Relaxed structures: AlSBr

The crystal structure of AlSBr was changed from P21/m to P3m1, C2/m or R3m. The composition was held, and the atoms and the lattice relaxed within each structure's symmetry.

AlSBr (P21/m), relaxed in HSE06+D3 (VASP):
{"group": "P2_1/m", "cell": {"a": 5.787, "b": 3.686, "c": 7.915, "beta": 90.5}, "sites": [["Al", "2e", 0.0313, 0.25, 0.8497], ["Br", "2e", 0.2729, 0.25, 0.6312], ["S", "2e", 0.2001, 0.25, 0.1157]]}

AlSBr (P21/m), relaxed in rev-vdW-DF2 (VASP):
{"group": "P2_1/m", "cell": {"a": 5.506, "b": 3.694, "c": 7.773, "beta": 91.41}, "sites": [["Al", "2e", 0.0248, 0.25, 0.8449], ["Br", "2e", 0.2754, 0.25, 0.6197], ["S", "2e", 0.2197, 0.25, 0.1154]]}

AlSBr (P3m1), relaxed in HSE06+D3 (VASP):
{"group": "P3m1", "cell": {"a": 3.663, "c": 6.592}, "sites": [["Al", "1a", 0, 0, 0.0102], ["Br", "1a", 0, 0, 0.6724], ["S", "1b", "1/3", "2/3", 0.1535]]}

AlSBr (P3m1), relaxed in rev-vdW-DF2 (VASP):
{"group": "P3m1", "cell": {"a": 3.669, "c": 6.375}, "sites": [["Al", "1a", 0, 0, 0.0123], ["Br", "1a", 0, 0, 0.6597], ["S", "1b", "1/3", "2/3", 0.164]]}

AlSBr (P3m1), relaxed in r2SCAN+D3(BJ) (VASP):
{"group": "P3m1", "cell": {"a": 3.656, "c": 6.39}, "sites": [["Al", "1a", 0, 0, 0.0125], ["Br", "1a", 0, 0, 0.6637], ["S", "1b", "1/3", "2/3", 0.1598]]}

AlSBr (C2/m), relaxed in HSE06+D3 (VASP):
{"group": "C2/m", "cell": {"a": 14.256, "b": 3.692, "c": 6.798, "beta": 111.74}, "sites": [["Al", "4i", 0.177, 0, 0.0502], ["Br", "4i", 0.1098, 0, 0.3007], ["S", "4i", 0.1487, 0.5, 0.8359]]}

AlSBr (C2/m), relaxed in rev-vdW-DF2 (VASP):
{"group": "C2/m", "cell": {"a": 13.948, "b": 3.702, "c": 6.658, "beta": 116.22}, "sites": [["Al", "4i", 0.1726, 0, 0.0423], ["Br", "4i", 0.111, 0, 0.3061], ["S", "4i", 0.1411, 0.5, 0.8153]]}

AlSBr (R3m), relaxed in HSE06+D3 (VASP):
{"group": "R3m", "cell": {"a": 3.664, "c": 19.634}, "sites": [["Al", "3a", 0, 0, 0.9965], ["Br", "3a", 0, 0, 0.11], ["S", "3a", 0, 0, 0.6152]]}

AlSBr (R3m), relaxed in rev-vdW-DF2 (VASP):
{"group": "R3m", "cell": {"a": 3.672, "c": 18.992}, "sites": [["Al", "3a", 0, 0, 0.9958], ["Br", "3a", 0, 0, 0.1142], ["S", "3a", 0, 0, 0.6117]]}

AlSBr (R3m), relaxed in r2SCAN+D3(BJ) (VASP):
{"group": "R3m", "cell": {"a": 3.658, "c": 19.066}, "sites": [["Al", "3a", 0, 0, 0.9958], ["Br", "3a", 0, 0, 0.1127], ["S", "3a", 0, 0, 0.6132]]}
